CsKPdI2Cl2 (P2/m)

This crystal was derived from CsKPdCl4 (Pmmm) by replacing 50% of the Cl by I in an ordered pattern.

Method
Structure relaxed by HSE06 in our DFT code. Relaxed separately: r2SCAN (our DFT code) and the machine-learned potential SevenNet-l3i5.

Computing times, on virtual CPUs of a shared AMD EPYC server
Method | k-points | One run
HSE06 (our DFT code) | 6×4×4 | 59 s on 4 CPUs
r2SCAN (our DFT code) | 6×4×4 | 72 s on 1 CPU
r2SCAN+rVV10 (VASP) | 6×4×4 | not given
TM (VASP) | 6×4×4 | not given
HISS (our DFT code) | 4×2×2 | 66 s on 1 CPU
SevenNet-l3i5 | n/a | under 1 s on 1 CPU
One run is the wall time to compute the 7-atom cell from scratch, at fixed geometry with those k-points, plus any analysis of its bands, orbitals and charges, which differs between methods. Semilocal runs correct the energies, forces and stresses of HISS (our DFT code) for a coarse k-mesh, and a single run's time leaves them out.

The cell's proportions changed by 28% as it relaxed. Spin-orbit coupling is left out of the properties listed below, though the crystal holds I. The formation energy's elemental references include the I2 molecule.

Structure
data_CsKPdI2Cl2
_symmetry_space_group_name_H-M 'P2/m'
_symmetry_Int_Tables_number 10
_cell_length_a 7.46
_cell_length_b 4.64
_cell_length_c 8.122
_cell_angle_alpha 90
_cell_angle_beta 102.38
_cell_angle_gamma 90
loop_
_atom_site_label
_atom_site_fract_x
_atom_site_fract_y
_atom_site_fract_z
I1 0.7195 0.5 0.2404
Cl1 0.2045 0.5 0.3217
K1 0.5 0 0.5
Pd1 0 0.5 0.5
Cs1 0 0 0

Cs has 4 Cl at 3.58 and 4 I at 3.91 Å; K has 4 Cl at 3.31 and 4 I at 3.74 Å; Pd has 2 Cl at 2.32 and 2 I at 2.63 Å.

Properties
Property | HSE06 | r2SCAN | SevenNet-l3i5
Band gap (eV) | 2.15 | 1.10 | n/a
Formation energy (eV/atom) | −1.386 | −1.444 | −1.276
Volume per atom (Å³) | 39.23 | 37.77 | 39.84
Bulk modulus (GPa) | n/a | n/a | 10
Harmonic-mean hole mass (m_e) | n/a | 1.47 | n/a
Shear modulus (GPa) | n/a | n/a | 5

In HSE06 the gap is direct.

Stability
At 0 K, HSE06 finds no imaginary vibration at the zone centre.